Relaxed structures: Ta2W2S7Te

In Ta2W2S7Te, one W atom in 8 (next to 3 S and 3 Te) was replaced by Al, V or Nb. All runs used one cell of 48 atoms, in which the atoms and the lattice relaxed.

Al substituting for W (next to 3 S and 3 Te) in Ta2W2S7Te (P3m1), 1 in 8, relaxed in r2SCAN+D3(BJ):
{"group": "P3m1", "cell": {"a": 6.589, "c": 25.08}, "sites": [["Al", "1a", 0, 0, 0.8455], ["S", "1a", 0, 0, 0.0726], ["S", "1a", 0, 0, 0.1938], ["S", "1a", 0, 0, 0.5583], ["S", "1a", 0, 0, 0.6857], ["S", "1b", "1/3", "2/3", 0.3131], ["S", "1b", "1/3", "2/3", 0.4408], ["S", "1b", "1/3", "2/3", 0.8058], ["S", "3d", 0.0001, 0.5, 0.0725], ["S", "3d", 0.3355, 0.1677, 0.3154], ["S", "3d", 0.3359, 0.168, 0.4385], ["S", "3d", 0.3439, 0.1719, 0.8028], ["S", "3d", 0.5001, 0.0001, 0.1937], ["S", "3d", 0.501, 0.002, 0.6837], ["S", "3d", 0.5012, 0.0024, 0.5606], ["Ta", "1a", 0, 0, 0.3772], ["Ta", "1b", "1/3", "2/3", 0.6219], ["Ta", "3d", 0.01, 0.505, 0.3771], ["Ta", "3d", 0.3237, 0.1618, 0.6219], ["Te", "1b", "1/3", "2/3", 0.9402], ["Te", "3d", 0.3328, 0.1664, 0.9413], ["W", "1b", "1/3", "2/3", 0.1331], ["W", "3d", 0.0018, 0.5009, 0.8635], ["W", "3d", 0.3334, 0.1667, 0.1331]]}

Al substituting for W (next to 3 S and 3 Te) in Ta2W2S7Te (P3m1), 1 in 8, relaxed in rVV10:
{"group": "P3m1", "cell": {"a": 6.68, "c": 25.247}, "sites": [["Al", "1a", 0, 0, 0.8422], ["S", "1a", 0, 0, 0.0725], ["S", "1a", 0, 0, 0.1947], ["S", "1a", 0, 0, 0.5587], ["S", "1a", 0, 0, 0.6844], ["S", "1b", "1/3", "2/3", 0.3143], ["S", "1b", "1/3", "2/3", 0.4396], ["S", "1b", "1/3", "2/3", 0.8052], ["S", "3d", 0.0001, 0.5, 0.0724], ["S", "3d", 0.3333, 0.1667, 0.3143], ["S", "3d", 0.3334, 0.1667, 0.4396], ["S", "3d", 0.3462, 0.1731, 0.802], ["S", "3d", 0.5, 0, 0.1947], ["S", "3d", 0.5001, 0.0001, 0.6843], ["S", "3d", 0.5002, 0.0004, 0.5592], ["Ta", "1a", 0, 0, 0.3771], ["Ta", "1b", "1/3", "2/3", 0.6216], ["Ta", "3d", 0.0001, 0.5001, 0.3771], ["Ta", "3d", 0.3317, 0.1658, 0.6215], ["Te", "1b", "1/3", "2/3", 0.9418], ["Te", "3d", 0.3317, 0.1658, 0.9423], ["W", "1b", "1/3", "2/3", 0.1336], ["W", "3d", 0.003, 0.5015, 0.8638], ["W", "3d", 0.3334, 0.1667, 0.1335]]}

V substituting for W (next to 3 S and 3 Te) in Ta2W2S7Te (P3m1), 1 in 8, relaxed in r2SCAN+D3(BJ):
{"group": "P3m1", "cell": {"a": 6.586, "c": 24.965}, "sites": [["S", "1a", 0, 0, 0.0706], ["S", "1a", 0, 0, 0.1924], ["S", "1a", 0, 0, 0.5589], ["S", "1a", 0, 0, 0.687], ["S", "1b", "1/3", "2/3", 0.3127], ["S", "1b", "1/3", "2/3", 0.441], ["S", "1b", "1/3", "2/3", 0.8035], ["S", "3d", 0, 0.5, 0.0706], ["S", "3d", 0.3262, 0.1631, 0.8057], ["S", "3d", 0.3355, 0.1678, 0.3151], ["S", "3d", 0.336, 0.168, 0.4387], ["S", "3d", 0.5001, 0.0001, 0.1924], ["S", "3d", 0.5012, 0.0023, 0.5613], ["S", "3d", 0.5013, 0.0025, 0.6849], ["Ta", "1a", 0, 0, 0.3771], ["Ta", "1b", "1/3", "2/3", 0.6229], ["Ta", "3d", 0.0101, 0.505, 0.377], ["Ta", "3d", 0.3236, 0.1618, 0.6229], ["Te", "1b", "1/3", "2/3", 0.9388], ["Te", "3d", 0.3302, 0.1651, 0.9388], ["V", "1a", 0, 0, 0.8622], ["W", "1b", "1/3", "2/3", 0.1315], ["W", "3d", 0.3333, 0.1667, 0.1315], ["W", "3d", 0.5003, 0.0006, 0.8617]]}

V substituting for W (next to 3 S and 3 Te) in Ta2W2S7Te (P3m1), 1 in 8, relaxed in rVV10:
{"group": "P3m1", "cell": {"a": 6.676, "c": 25.134}, "sites": [["S", "1a", 0, 0, 0.0705], ["S", "1a", 0, 0, 0.1934], ["S", "1a", 0, 0, 0.5596], ["S", "1a", 0, 0, 0.6857], ["S", "1b", "1/3", "2/3", 0.3138], ["S", "1b", "1/3", "2/3", 0.4398], ["S", "1b", "1/3", "2/3", 0.8028], ["S", "3d", 0.0001, 0.5, 0.0705], ["S", "3d", 0.3257, 0.1629, 0.8049], ["S", "3d", 0.3333, 0.1667, 0.3138], ["S", "3d", 0.3334, 0.1667, 0.4398], ["S", "3d", 0.5, 0, 0.5598], ["S", "3d", 0.5, 0, 0.1934], ["S", "3d", 0.5002, 0.0004, 0.6856], ["Ta", "1a", 0, 0, 0.3769], ["Ta", "1b", "1/3", "2/3", 0.6226], ["Ta", "3d", 0.0001, 0.5, 0.3769], ["Ta", "3d", 0.3328, 0.1664, 0.6225], ["Te", "1b", "1/3", "2/3", 0.9396], ["Te", "3d", 0.3304, 0.1652, 0.9397], ["V", "1a", 0, 0, 0.8622], ["W", "1b", "1/3", "2/3", 0.1319], ["W", "3d", 0.3334, 0.1667, 0.1319], ["W", "3d", 0.5005, 0.001, 0.8616]]}

Nb substituting for W (next to 3 S and 3 Te) in Ta2W2S7Te (P3m1), 1 in 8, relaxed in rVV10:
{"group": "P3m1", "cell": {"a": 6.689, "c": 25.17}, "sites": [["Nb", "1a", 0, 0, 0.8613], ["S", "1a", 0, 0, 0.0711], ["S", "1a", 0, 0, 0.1936], ["S", "1a", 0, 0, 0.5592], ["S", "1a", 0, 0, 0.6851], ["S", "1b", "1/3", "2/3", 0.3141], ["S", "1b", "1/3", "2/3", 0.4397], ["S", "1b", "1/3", "2/3", 0.8041], ["S", "3d", 0.0002, 0.5001, 0.0711], ["S", "3d", 0.3333, "1/6", 0.3141], ["S", "3d", 0.3334, 0.1667, 0.4396], ["S", "3d", 0.339, 0.1695, 0.8026], ["S", "3d", 0.5, 0.0001, 0.1937], ["S", "3d", 0.5001, 0.0002, 0.685], ["S", "3d", 0.5001, 0.0002, 0.5595], ["Ta", "1a", 0, 0, 0.377], ["Ta", "1b", "1/3", "2/3", 0.6222], ["Ta", "3d", 0.0001, 0.5, 0.377], ["Ta", "3d", 0.332, 0.166, 0.622], ["Te", "1b", "1/3", "2/3", 0.9395], ["Te", "3d", 0.3355, 0.1677, 0.9413], ["W", "1b", "1/3", "2/3", 0.1324], ["W", "3d", 0.3334, 0.1667, 0.1323], ["W", "3d", 0.5016, 0.0032, 0.8621]]}
